Relaxed structures: WMo3Se8

One point defect at a time was put into WMo3Se8: Se vacancy (site 3 of 4); Mo vacancy (site 1 of 2); O interstitial. The perfect cell has 36 atoms. Its lattice was held, and the atoms relaxed.

A neutral Se vacancy (site 3 of 4) in WMo3Se8 (P-6m2), 36-atom cell, relaxed in r2SCAN+D3(BJ) (VASP):
{"group": "P31m", "cell": {"a": 5.72, "c": 26.065}, "sites": [["Mo", "1a", 0, 0, 0], ["Mo", "2b", "1/3", "2/3", 0], ["Mo", "3c", 0, 0.6667, 0.7499], ["Mo", "3c", 0, 0.6678, 0.2503], ["Se", "1a", 0, 0, 0.1885], ["Se", "1a", 0, 0, 0.6863], ["Se", "1a", 0, 0, 0.8135], ["Se", "2b", "1/3", "2/3", 0.1868], ["Se", "2b", "1/3", "2/3", 0.3142], ["Se", "2b", "1/3", "2/3", 0.6863], ["Se", "2b", "1/3", "2/3", 0.8135], ["Se", "3c", 0, 0.6665, 0.5634], ["Se", "3c", 0, 0.6666, 0.9364], ["Se", "3c", 0, 0.6669, 0.0636], ["Se", "3c", 0, 0.6671, 0.4356], ["W", "1a", 0, 0, 0.4996], ["W", "2b", "1/3", "2/3", 0.4994]]}

A neutral Se vacancy (site 3 of 4) in WMo3Se8 (P-6m2), 36-atom cell, relaxed in rev-vdW-DF2 (VASP):
{"group": "P31m", "cell": {"a": 5.721, "c": 26.104}, "sites": [["Mo", "1a", 0, 0, 0.0001], ["Mo", "2b", "1/3", "2/3", 0.0001], ["Mo", "3c", 0, 0.6667, 0.25], ["Mo", "3c", 0, 0.6674, 0.7498], ["Se", "1a", 0, 0, 0.1857], ["Se", "1a", 0, 0, 0.3142], ["Se", "1a", 0, 0, 0.8124], ["Se", "2b", "1/3", "2/3", 0.1857], ["Se", "2b", "1/3", "2/3", 0.3142], ["Se", "2b", "1/3", "2/3", 0.6853], ["Se", "2b", "1/3", "2/3", 0.814], ["Se", "3c", 0, 0.6665, 0.4357], ["Se", "3c", 0, 0.6666, 0.0643], ["Se", "3c", 0, 0.6669, 0.9358], ["Se", "3c", 0, 0.6671, 0.565], ["W", "1a", 0, 0, 0.5003], ["W", "2b", "1/3", "2/3", 0.5004]]}

A neutral Mo vacancy (site 1 of 2) in WMo3Se8 (P-6m2), 36-atom cell, spin-polarized, relaxed in r2SCAN+D3(BJ) (VASP):
{"group": "P-62m", "cell": {"a": 5.72, "c": 26.065}, "sites": [["Mo", "2c", "1/3", "2/3", 0], ["Mo", "6i", 0, 0.6664, 0.2496], ["Se", "2e", 0, 0, 0.186], ["Se", "2e", 0, 0, 0.3132], ["Se", "4h", "1/3", "2/3", 0.186], ["Se", "4h", "1/3", "2/3", 0.3132], ["Se", "6i", 0, 0.6618, 0.0631], ["Se", "6i", 0, 0.6667, 0.4361], ["W", "1b", 0, 0, 0.5], ["W", "2d", "1/3", "2/3", 0.5]]}

A neutral Mo vacancy (site 1 of 2) in WMo3Se8 (P-6m2), 36-atom cell, spin-polarized, relaxed in rev-vdW-DF2 (VASP):
{"group": "P-62m", "cell": {"a": 5.721, "c": 26.104}, "sites": [["Mo", "2c", "1/3", "2/3", 0], ["Mo", "6i", 0, 0.6662, 0.2494], ["Se", "2e", 0, 0, 0.1852], ["Se", "2e", 0, 0, 0.3136], ["Se", "4h", "1/3", "2/3", 0.1851], ["Se", "4h", "1/3", "2/3", 0.3137], ["Se", "6i", 0, 0.6667, 0.4354], ["Se", "6i", 0, 0.667, 0.0636], ["W", "1b", 0, 0, 0.5], ["W", "2d", "1/3", "2/3", 0.5]]}

A neutral O interstitial in WMo3Se8 (P-6m2), 36-atom cell, relaxed in r2SCAN+D3(BJ) (VASP) (doubtful: the cells may differ in a second way, such as a distortion that only some of them made, so their differences needn't come from the stated change):
{"group": "P31m", "cell": {"a": 5.72, "c": 26.065}, "sites": [["Mo", "1a", 0, 0, 0.0065], ["Mo", "1a", 0, 0, 0.2475], ["Mo", "2b", "1/3", "2/3", 0.0068], ["Mo", "2b", "1/3", "2/3", 0.2476], ["Mo", "3c", 0, 0.6819, 0.7649], ["O", "1a", 0, 0, 0.7255], ["Se", "1a", 0, 0, 0.4285], ["Se", "1a", 0, 0, 0.5473], ["Se", "1a", 0, 0, 0.6344], ["Se", "1a", 0, 0, 0.8326], ["Se", "2b", "1/3", "2/3", 0.424], ["Se", "2b", "1/3", "2/3", 0.555], ["Se", "2b", "1/3", "2/3", 0.7008], ["Se", "2b", "1/3", "2/3", 0.8264], ["Se", "3c", 0, 0.3328, 0.3109], ["Se", "3c", 0, 0.3335, 0.1843], ["Se", "3c", 0, 0.6658, 0.9433], ["Se", "3c", 0, 0.667, 0.0699], ["W", "3c", 0, 0.3515, 0.4891]]}

A neutral O interstitial in WMo3Se8 (P-6m2), 36-atom cell, relaxed in rev-vdW-DF2 (VASP) (doubtful: the cells may differ in a second way, such as a distortion that only some of them made, so their differences needn't come from the stated change):
{"group": "P31m", "cell": {"a": 5.721, "c": 26.104}, "sites": [["Mo", "1a", 0, 0, 0.7528], ["Mo", "1a", 0, 0, 0.9934], ["Mo", "2b", "1/3", "2/3", 0.7527], ["Mo", "2b", "1/3", "2/3", 0.9932], ["Mo", "3c", 0, 0.6812, 0.2347], ["O", "1a", 0, 0, 0.2745], ["Se", "1a", 0, 0, 0.1665], ["Se", "1a", 0, 0, 0.3639], ["Se", "1a", 0, 0, 0.4528], ["Se", "1a", 0, 0, 0.5723], ["Se", "2b", "1/3", "2/3", 0.1726], ["Se", "2b", "1/3", "2/3", 0.2995], ["Se", "2b", "1/3", "2/3", 0.4444], ["Se", "2b", "1/3", "2/3", 0.5772], ["Se", "3c", 0, 0.3327, 0.6887], ["Se", "3c", 0, 0.3336, 0.8166], ["Se", "3c", 0, 0.6657, 0.0573], ["Se", "3c", 0, 0.667, 0.9294], ["W", "3c", 0, 0.3529, 0.5112]]}
